Relaxed structures: ZnIn6SiN8

In ZnIn6SiN8, every In atom was replaced by Al, Ga or Y. Each began in the structure of ZnIn6SiN8, and the atoms and the lattice relaxed within its symmetry.

ZnIn6SiN8 (Pm), relaxed in WC (SIESTA):
{"group": "Pm", "cell": {"a": 6.196, "b": 3.407, "c": 11.137, "beta": 90.01}, "sites": [["In", "1a", 0.3259, 0, 0.4914], ["In", "1a", 0.3351, 0, 0.0045], ["In", "1a", 0.9972, 0, 0.7522], ["In", "1b", 0.508, 0.5, 0.7485], ["In", "1b", 0.829, 0.5, 0.0227], ["In", "1b", 0.8369, 0.5, 0.4829], ["N", "1a", 0.0123, 0, 0.0876], ["N", "1a", 0.2956, 0, 0.2976], ["N", "1a", 0.3277, 0, 0.8105], ["N", "1a", 0.9998, 0, 0.5587], ["N", "1b", 0.5001, 0.5, 0.0705], ["N", "1b", 0.5102, 0.5, 0.5512], ["N", "1b", 0.8297, 0.5, 0.8255], ["N", "1b", 0.9034, 0.5, 0.2891], ["Si", "1a", 0.024, 0, 0.2473], ["Zn", "1b", 0.4317, 0.5, 0.2413]]}

ZnAl6SiN8 (Pm), relaxed in PBEsol (VASP):
{"group": "Pm", "cell": {"a": 5.413, "b": 3.09, "c": 9.98, "beta": 90.22}, "sites": [["Al", "1a", 0.3297, 0, 0.5008], ["Al", "1a", 0.3359, 0, 0.9983], ["Al", "1a", 0.9993, 0, 0.7497], ["Al", "1b", 0.5005, 0.5, 0.7523], ["Al", "1b", 0.8302, 0.5, 0.0031], ["Al", "1b", 0.8328, 0.5, 0.5009], ["N", "1a", 0.0021, 0, 0.0713], ["N", "1a", 0.3043, 0, 0.3144], ["N", "1a", 0.3287, 0, 0.8076], ["N", "1a", 0.9964, 0, 0.5607], ["N", "1b", 0.5001, 0.5, 0.0468], ["N", "1b", 0.5023, 0.5, 0.5599], ["N", "1b", 0.8362, 0.5, 0.8128], ["N", "1b", 0.8614, 0.5, 0.3059], ["Si", "1a", 0.0111, 0, 0.2509], ["Zn", "1b", 0.4957, 0.5, 0.2462]]}

ZnAl6SiN8 (Pm), relaxed in WC (SIESTA):
{"group": "Pm", "cell": {"a": 5.426, "b": 3.097, "c": 10.004, "beta": 90.2}, "sites": [["Al", "1a", 0.3297, 0, 0.5006], ["Al", "1a", 0.3357, 0, 0.9986], ["Al", "1a", 0.9994, 0, 0.7496], ["Al", "1b", 0.5005, 0.5, 0.7523], ["Al", "1b", 0.8301, 0.5, 0.0031], ["Al", "1b", 0.8331, 0.5, 0.5007], ["N", "1a", 0.002, 0, 0.0712], ["N", "1a", 0.3049, 0, 0.3142], ["N", "1a", 0.3287, 0, 0.8077], ["N", "1a", 0.9967, 0, 0.5606], ["N", "1b", 0.5, 0.5, 0.0472], ["N", "1b", 0.5024, 0.5, 0.5598], ["N", "1b", 0.8362, 0.5, 0.8129], ["N", "1b", 0.8605, 0.5, 0.3059], ["Si", "1a", 0.0111, 0, 0.2508], ["Zn", "1b", 0.4955, 0.5, 0.2464]]}

ZnGa6SiN8 (Pm), relaxed in WC (SIESTA):
{"group": "Pm", "cell": {"a": 5.529, "b": 3.153, "c": 10.324, "beta": 90.24}, "sites": [["Ga", "1a", 0.3281, 0, 0.4958], ["Ga", "1a", 0.3369, 0, 0.0002], ["Ga", "1a", 0.999, 0, 0.7496], ["Ga", "1b", 0.501, 0.5, 0.7495], ["Ga", "1b", 0.8308, 0.5, 0.0051], ["Ga", "1b", 0.8335, 0.5, 0.4961], ["N", "1a", 0.0032, 0, 0.0763], ["N", "1a", 0.3036, 0, 0.3099], ["N", "1a", 0.3301, 0, 0.8098], ["N", "1a", 0.9968, 0, 0.5608], ["N", "1b", 0.5007, 0.5, 0.0557], ["N", "1b", 0.5019, 0.5, 0.5579], ["N", "1b", 0.8347, 0.5, 0.8153], ["N", "1b", 0.8617, 0.5, 0.3019], ["Si", "1a", 0.0112, 0, 0.25], ["Zn", "1b", 0.4934, 0.5, 0.2475]]}

ZnY6SiN8 (Pm), unstable to distortion according to a learned potential, relaxed in WC (SIESTA):
{"group": "Pm", "cell": {"a": 7.131, "b": 3.698, "c": 9.472, "beta": 90.64}, "sites": [["N", "1a", 0.006, 0, 0.054], ["N", "1a", 0.281, 0, 0.277], ["N", "1a", 0.3308, 0, 0.7849], ["N", "1a", 0.9931, 0, 0.547], ["N", "1b", 0.4995, 0.5, 0.5141], ["N", "1b", 0.5064, 0.5, 0.0606], ["N", "1b", 0.8229, 0.5, 0.8034], ["N", "1b", 0.9548, 0.5, 0.2772], ["Si", "1a", 0.0408, 0, 0.2415], ["Y", "1a", 0.3094, 0, 0.5149], ["Y", "1a", 0.3384, 0, 0.033], ["Y", "1a", 0.9993, 0, 0.7833], ["Y", "1b", 0.5122, 0.5, 0.7656], ["Y", "1b", 0.8192, 0.5, 0.0503], ["Y", "1b", 0.8318, 0.5, 0.4965], ["Zn", "1b", 0.421, 0.5, 0.2782]]}

ZnGa6SiN8 (Pm), held on the lattice of ZnIn6SiN8, relaxed in PBEsol (VASP):
{"group": "Pm", "cell": {"a": 6.141, "b": 3.383, "c": 11.069, "beta": 90.01}, "sites": [["Ga", "1a", 0.3309, 0, 0.5051], ["Ga", "1a", 0.3647, 0, 0.0116], ["Ga", "1a", 0.9994, 0, 0.2481], ["Ga", "1b", 0.5033, 0.5, 0.2558], ["Ga", "1b", 0.832, 0.5, 0.9852], ["Ga", "1b", 0.8511, 0.5, 0.503], ["N", "1a", 0.0036, 0, 0.4356], ["N", "1a", 0.2885, 0, 0.6919], ["N", "1a", 0.3378, 0, 0.1939], ["N", "1a", 0.9839, 0, 0.9135], ["N", "1b", 0.4986, 0.5, 0.9489], ["N", "1b", 0.5044, 0.5, 0.4451], ["N", "1b", 0.8399, 0.5, 0.1824], ["N", "1b", 0.8965, 0.5, 0.6879], ["Si", "1a", 0.0098, 0, 0.7444], ["Zn", "1b", 0.4223, 0.5, 0.7659]]}

ZnGa6SiN8 (Pm), held on the lattice of ZnIn6SiN8, relaxed in WC (SIESTA):
{"group": "Pm", "cell": {"a": 6.196, "b": 3.407, "c": 11.138, "beta": 90.01}, "sites": [["Ga", "1a", 0.3312, 0, 0.4946], ["Ga", "1a", 0.3578, 0, 0.9911], ["Ga", "1a", 0.9987, 0, 0.7522], ["Ga", "1b", 0.5012, 0.5, 0.7452], ["Ga", "1b", 0.8309, 0.5, 0.0144], ["Ga", "1b", 0.8526, 0.5, 0.4962], ["N", "1a", 0.004, 0, 0.5637], ["N", "1a", 0.2912, 0, 0.3073], ["N", "1a", 0.3352, 0, 0.8071], ["N", "1a", 0.991, 0, 0.0848], ["N", "1b", 0.498, 0.5, 0.0526], ["N", "1b", 0.5041, 0.5, 0.5546], ["N", "1b", 0.8381, 0.5, 0.8177], ["N", "1b", 0.8974, 0.5, 0.3104], ["Si", "1a", 0.0128, 0, 0.2549], ["Zn", "1b", 0.4224, 0.5, 0.2348]]}
